Relaxed structures: Ge3N4

In Ge3N4, every Ge atom was replaced by Si or Zr. Each began in the structure of Ge3N4, and the atoms and the lattice relaxed within its symmetry.

Ge3N4 (Fd-3m), relaxed in PBEsol (our DFT code):
{"group": "Fd-3m", "origin": 2, "cell": {"a": 8.231}, "sites": [["Ge", "8a", 0.125, 0.125, 0.125], ["Ge", "16d", 0, 0, 0.5], ["N", "32e", 0.0081, 0.0081, 0.7419]]}

Ge3N4 (Fd-3m), relaxed in revPBE (GPAW):
{"group": "Fd-3m", "origin": 2, "cell": {"a": 8.358}, "sites": [["Ge", "8a", 0.125, 0.125, 0.125], ["Ge", "16d", 0, 0, 0.5], ["N", "32e", 0.0084, 0.0084, 0.7416]]}

Si3N4 (Fd-3m), relaxed in revPBE (GPAW):
{"group": "Fd-3m", "origin": 2, "cell": {"a": 7.841}, "sites": [["N", "32e", 0.0075, 0.0075, 0.7425], ["Si", "8a", 0.125, 0.125, 0.125], ["Si", "16d", 0, 0, 0.5]]}

Zr3N4 (Fd-3m), relaxed in PBEsol (our DFT code):
{"group": "Fd-3m", "origin": 2, "cell": {"a": 9.083}, "sites": [["N", "32e", 0.0079, 0.0079, 0.7421], ["Zr", "8a", 0.125, 0.125, 0.125], ["Zr", "16d", 0, 0, 0.5]]}

Zr3N4 (Fd-3m), relaxed in revPBE (GPAW):
{"group": "Fd-3m", "origin": 2, "cell": {"a": 9.178}, "sites": [["N", "32e", 0.0078, 0.0078, 0.7422], ["Zr", "8a", 0.125, 0.125, 0.125], ["Zr", "16d", 0, 0, 0.5]]}

Zr3N4 (Fd-3m), relaxed in LDA (SIESTA):
{"group": "Fd-3m", "origin": 2, "cell": {"a": 9.039}, "sites": [["N", "32e", 0.008, 0.008, 0.742], ["Zr", "8a", 0.125, 0.125, 0.125], ["Zr", "16d", 0, 0, 0.5]]}

Si3N4 (Fd-3m), held on the lattice of Ge3N4, relaxed in PBEsol (our DFT code):
{"group": "Fd-3m", "origin": 2, "cell": {"a": 8.231}, "sites": [["N", "32e", 0.0089, 0.0089, 0.7411], ["Si", "8a", 0.125, 0.125, 0.125], ["Si", "16d", 0, 0, 0.5]]}

Si3N4 (Fd-3m), held on the lattice of Ge3N4, relaxed in revPBE (GPAW):
{"group": "Fd-3m", "origin": 2, "cell": {"a": 8.358}, "sites": [["N", "32e", 0.0091, 0.0091, 0.7409], ["Si", "8a", 0.125, 0.125, 0.125], ["Si", "16d", 0, 0, 0.5]]}

Si3N4 (Fd-3m), held on the lattice of Ge3N4, relaxed in LDA (SIESTA):
{"group": "Fd-3m", "origin": 2, "cell": {"a": 8.236}, "sites": [["N", "32e", 0.009, 0.009, 0.741], ["Si", "8a", 0.125, 0.125, 0.125], ["Si", "16d", 0, 0, 0.5]]}
